Monoclinic RuPtO4 from first principles

The starting structure is a calculated one from the Alexandria database (agm003753084).

r2SCAN: meta-GGA DFT (our DFT code), gave the structure
PBEsol: plane-wave DFT (our DFT code), relaxed for itself
MACE-MPA-0: machine-learned potential, relaxed for itself

Computing times, on virtual CPUs of a shared AMD EPYC server
Method | k-points | One run
r2SCAN (our DFT code) | 6×7×6 | 77 s on 1 CPU
r2SCAN (VASP) | 6×7×6 | not given
PBEsol (our DFT code) | 6×7×6 | 53 s on 1 CPU
TM (VASP) | 6×7×6 | not given
r2SCAN+SOC (our DFT code) | 6×7×6 | 95 s on 2 CPUs
HSE06 (our DFT code) | 6×7×6 | 61 s on 6 CPUs
MACE-MPA-0 | n/a | under 1 s on 1 CPU
PBEsol+DMFT (w2dynamics) | 8×6×6 | not given
One run is the wall time to compute the 12-atom cell from scratch, at fixed geometry with those k-points, plus any analysis of its bands, orbitals and charges, which differs between methods. DMFT's k-points and times are for primitive cells, which can have fewer atoms, and one run covers its bands and all the iterations of its loop.

The density of states is a broadened average over interpolated bands, and can be 20% or more from the value at the Fermi level itself.

data_RuPtO4
_symmetry_space_group_name_H-M 'P21/c'
_symmetry_Int_Tables_number 14
_cell_length_a 5.502
_cell_length_b 4.495
_cell_length_c 5.505
_cell_angle_alpha 90
_cell_angle_beta 110.43
_cell_angle_gamma 90
loop_
_atom_site_label
_atom_site_fract_x
_atom_site_fract_y
_atom_site_fract_z
O1 0.1598 0.1948 0.3448
O2 0.6511 0.2987 0.3443
Ru1 0.5 0 0.5
Pt1 0 0 0

At 0 K, PBEsol finds no imaginary vibration at the zone centre.

Formation energy (eV/atom): r2SCAN gives −0.901, PBEsol gives −0.842, MACE-MPA-0 gives −0.896
Volume per atom (Å³): r2SCAN gives 10.63, PBEsol gives 10.53, MACE-MPA-0 gives 11.15
Bulk modulus (GPa): PBEsol gives 267, MACE-MPA-0 gives 197
Density of states within 0.4 eV of E_F (states/eV per atom): r2SCAN gives 0.45, PBEsol gives 0.48
Shear modulus (GPa): PBEsol gives 88, MACE-MPA-0 gives 60
Debye temperature from elasticity (K): PBEsol gives 467, MACE-MPA-0 gives 388
Highest phonon at Γ (cm⁻¹): PBEsol gives 760, MACE-MPA-0 gives 585

It has no band gap in r2SCAN, and the states at the Fermi level are mainly Ru d and O p. Dynamical mean-field theory (PBEsol+DMFT in w2dynamics; U = 4.8 eV and J = 0.62 eV on Ru d; a static U of 8 eV on O p) describes the paramagnet at 600 K. Such results depend on U and J, and some true Mott insulators stay metals. The paramagnet is a metal whose quasiparticles are damped, so its mass enhancement is rough. It has a mass enhancement of 2.5 and unscreened d moments of up to 1.0 μB.